Relaxed structures: Cs2IrCl6

In Cs2IrCl6, every Ir atom was replaced by Ti, Hf or Pt. Each began in the structure of Cs2IrCl6, and the atoms and the lattice relaxed within its symmetry.

Cs2IrCl6 (Fm-3m), spin-polarized, relaxed in PBEsol (GPAW):
{"group": "Fm-3m", "cell": {"a": 10.111}, "sites": [["Cl", "24e", 0, 0, 0.2295], ["Cs", "8c", 0.25, 0.25, 0.25], ["Ir", "4a", 0, 0, 0]]}

Cs2TiCl6 (Fm-3m), relaxed in PBEsol (GPAW):
{"group": "Fm-3m", "cell": {"a": 10.158}, "sites": [["Cl", "24e", 0, 0, 0.2306], ["Cs", "8c", 0.25, 0.25, 0.25], ["Ti", "4a", 0, 0, 0]]}

Cs2HfCl6 (Fm-3m), relaxed in PBEsol (GPAW):
{"group": "Fm-3m", "cell": {"a": 10.329}, "sites": [["Cl", "24e", 0, 0, 0.2369], ["Cs", "8c", 0.25, 0.25, 0.25], ["Hf", "4a", 0, 0, 0]]}
